Trigonal ZrNiCuAl from first principles

This crystal was modelled from ZrNiAuAl (P-3m1) by replacing Au by Cu.

Method
The DFT code relaxed the cell in r2SCAN, with the DFT code's soft PAW datasets, plane waves to 500 eV, Gaussian smearing of 0.1 eV. A copy was also relaxed with the hybrid HSE06 and PBEsol.

Computing times, on virtual CPUs of a shared AMD EPYC server
Method | k-points | One run
r2SCAN | 10×10×5 | 48 s on 1 CPU
PBEsol | 10×10×5 | 40 s on 1 CPU
r2SCAN+rVV10 | 10×10×5 | 39 s on 1 CPU
HSE06 | 8×8×4 | 44 s on 4 CPUs
HSE12s+SOC | 8×8×4 | 2.2 min on 16 CPUs
One run is the wall time to compute the 8-atom cell from scratch, at fixed geometry with those k-points, plus any analysis of its bands, orbitals and charges, which differs between methods.

The properties listed below are for a state with no moment on Ni. The resistivity is only the part that phonons cause in a perfect, ordered crystal, by the Boltzmann equation with harmonic phonons and no thermal expansion. In tests, half of 74 compounds measured 1.1 to 2 times r2SCAN's value, or 1.2 to 2.1 times PBEsol's, in part from their defects. A quarter measured more, carbides often several times as much, and a few about a third less than was computed. The mean over directions is the inverse of the mean conductivity, and is near a polycrystal's value. HSE06 tends to make a metal's bands too wide and its moments too large, so a GGA is often nearer to measurement.

Structure
The crystal is trigonal (P-3m1). Its primitive cell in extended XYZ format, in Å:
8
Lattice="4.1408 0 0 -2.0704 3.586 0 0 0 8.0185" pbc="T T T"
Al 0 0 0
Al 0 0 4.009
Ni 0 2.391 7.349
Ni 2.07 1.195 0.67
Zr 0 2.391 1.927
Zr 2.07 1.195 6.092
Cu 0 2.391 4.697
Cu 2.07 1.195 3.322

Properties
Property | r2SCAN | HSE06 | PBEsol
Formation energy (eV/atom) | −0.527 | −0.520 | −0.520
Volume per atom (Å³) | 14.88 | 14.94 | 14.65
Resistivity from phonons at 300 K (mean over directions), in μΩ cm | 29.2 | n/a | 30.3
Bulk modulus (GPa) | n/a | 142 | 150

It has no band gap in r2SCAN, and the states at the Fermi level are mainly Zr d and Ni d. It has none in HSE06 or HSE12s+SOC either.

Stability
At 0 K, r2SCAN finds no imaginary vibration in a supercell of 256 atoms.